Relaxed structures: ScMnSi

Films of ScMnSi with (100) faces were cut to different thicknesses. Each has the bulk's composition, and bare surfaces. Indices refer to the conventional cell of the ordered crystal (P4/nmm). The in-plane lattice was held at the bulk's, and all atoms relaxed.

The (100) surface of ScMnSi (P4/nmm), 3.7 Å film, spin-polarized, relaxed in PBEsol:
6
Lattice="3.7451 0 0 0 6.6293 0 0 0 14.8726" pbc="T T F"
Si 1.873 5.062 6.541
Sc 1.873 2.21 6.572
Mn 0 6.459 6.692
Mn 1.873 0.171 8.18
Si 0 1.567 8.332
Sc 0 4.419 8.301

The (100) surface of ScMnSi (P4/nmm), 5.6 Å film, spin-polarized, relaxed in PBEsol:
9
Lattice="3.7451 0 0 0 6.6293 0 0 0 16.7451" pbc="T T F"
Sc 1.873 2.206 6.564
Si 1.873 5.126 6.569
Mn 0 6.572 6.718
Mn 1.873 0.099 8.373
Si 0 1.613 8.373
Sc 0 4.352 8.373
Mn 0 6.572 10.027
Sc 1.873 2.206 10.182
Si 1.873 5.126 10.177

The (100) surface of ScMnSi (P4/nmm), 7.5 Å film, spin-polarized, relaxed in PBEsol:
12
Lattice="3.7451 0 0 0 6.6293 0 0 0 18.6177" pbc="T T F"
Si 1.873 5.101 6.546
Sc 1.873 2.161 6.616
Mn 0 6.539 6.658
Mn 1.873 0.037 8.402
Si 0 1.52 8.42
Sc 0 4.348 8.354
Si 1.873 5.109 10.197
Mn 0 6.593 10.216
Sc 1.873 2.281 10.264
Mn 1.873 0.09 11.96
Sc 0 4.468 12.001
Si 0 1.529 12.071
